Relaxed structures: Zn2STe

In Zn2STe, one Te atom in 7 was replaced by Br, Sb or Bi. All runs used one cell of 28 atoms, in which the atoms and the lattice relaxed.

Br substituting for Te in Zn2STe (R3m), 1 in 7, relaxed in PBEsol (GPAW):
{"group": "R3", "cell": {"a": 10.719, "c": 19.871}, "sites": [["Br", "3a", 0, 0, 0.5211], ["S", "3a", 0, 0, 0.0189], ["S", "9b", 0.0474, 0.8121, 0.6862], ["S", "9b", 0.1436, 0.4273, 0.0198], ["Te", "9b", 0.0537, 0.8127, 0.183], ["Te", "9b", 0.1419, 0.4262, 0.5166], ["Zn", "3a", 0, 0, 0.3695], ["Zn", "3a", 0, 0, 0.9026], ["Zn", "9b", 0.0447, 0.8083, 0.0494], ["Zn", "9b", 0.0478, 0.8054, 0.5712], ["Zn", "9b", 0.1424, 0.4272, 0.3833], ["Zn", "9b", 0.147, 0.4265, 0.9032]]}

Sb substituting for Te in Zn2STe (R3m), 1 in 7, relaxed in PBEsol (GPAW):
{"group": "R3", "cell": {"a": 10.616, "c": 20.027}, "sites": [["S", "3a", 0, 0, 0.5531], ["S", "9b", 0.0475, 0.2394, 0.2213], ["S", "9b", 0.1415, 0.7142, 0.5521], ["Sb", "3a", 0, 0, 0.0571], ["Te", "9b", 0.0513, 0.2395, 0.7224], ["Te", "9b", 0.1423, 0.715, 0.0555], ["Zn", "3a", 0, 0, 0.1845], ["Zn", "3a", 0, 0, 0.6682], ["Zn", "9b", 0.0472, 0.2384, 0.854], ["Zn", "9b", 0.0484, 0.2401, 0.3361], ["Zn", "9b", 0.144, 0.7164, 0.187], ["Zn", "9b", 0.1477, 0.712, 0.6673]]}

Bi substituting for Te in Zn2STe (R3m), 1 in 7, relaxed in PBEsol (GPAW):
{"group": "R3", "cell": {"a": 10.639, "c": 20.079}, "sites": [["Bi", "3a", 0, 0, 0.0581], ["S", "3a", 0, 0, 0.5532], ["S", "9b", 0.0477, 0.2404, 0.222], ["S", "9b", 0.1411, 0.7146, 0.5512], ["Te", "9b", 0.0514, 0.2393, 0.7225], ["Te", "9b", 0.1428, 0.715, 0.0554], ["Zn", "3a", 0, 0, 0.1883], ["Zn", "3a", 0, 0, 0.6684], ["Zn", "9b", 0.0477, 0.2388, 0.8539], ["Zn", "9b", 0.0484, 0.2407, 0.3367], ["Zn", "9b", 0.1437, 0.7128, 0.6658], ["Zn", "9b", 0.1447, 0.7168, 0.1866]]}
